Monoclinic TiTa2Nb2 from first principles

The starting structure is a calculated one from the Alexandria database (agm005823581).

Our DFT code relaxed the cell in r2SCAN, with our DFT code's soft PAW datasets, plane waves to 500 eV, Gaussian smearing of 0.1 eV. A copy was also relaxed with the hybrid HSE06 (our DFT code), PBEsol (our DFT code) and the machine-learned potential PET-OMAD-S.

Computing times, on virtual CPUs of a shared AMD EPYC server
Method | k-points | One run
r2SCAN (our DFT code) | 8×8×13 | 1.7 min on 1 CPU
PBEsol (our DFT code) | 8×8×13 | 46 s on 1 CPU
mBEEF (VASP) | 8×8×13 | not given
r2SCAN+SOC (our DFT code) | 8×8×13 | 1.7 min on 2 CPUs
HSE06 (our DFT code) | 7×7×11 | 49 s on 6 CPUs
PET-OMAD-S | n/a | under 1 s on 1 CPU
One run is the wall time to compute the 5-atom cell from scratch, at fixed geometry with those k-points, plus any analysis of its bands, orbitals and charges, which differs between methods.

HSE06 tends to make a metal's bands too wide and its moments too large, so a GGA is often nearer to measurement. The density of states is a broadened average over interpolated bands, and can be 20% or more from the value at the Fermi level itself.

The crystal is monoclinic (C2/m). Its primitive cell in fractional coordinates:
a, b, c = 7.198, 7.198, 2.852 Å; α, β, γ = 97.85°, 97.85°, 37.62°
Ti 0 0 0
Nb 0.4013 0.4013 0.583
Nb 0.5987 0.5987 0.417
Ta 0.2001 0.2001 0.7701
Ta 0.7999 0.7999 0.2299

Property | r2SCAN | HSE06 | PBEsol | PET-OMAD-S
Formation energy (eV/atom) | 0.022 | 0.028 | 0.018 | 0.018
Volume per atom (Å³) | 17.85 | 17.80 | 17.37 | 17.35
Bulk modulus (GPa) | n/a | n/a | 177 | 148
Density of states at E_F (states/eV per atom) | 1.45 | 1.10 | 1.55 | n/a
Shear modulus (GPa) | n/a | n/a | 47 | 24
Debye temperature from elasticity (K) | n/a | n/a | 263 | 188
Highest phonon at Γ (cm⁻¹) | 189 | 202 | 186 | 188

It has no band gap in r2SCAN, and the states at the Fermi level are mainly Ta d, Nb d and Ti d. It has none in HSE06 either.

At 0 K, r2SCAN finds no imaginary vibration at the zone centre. In r2SCAN it is unstable against its elements.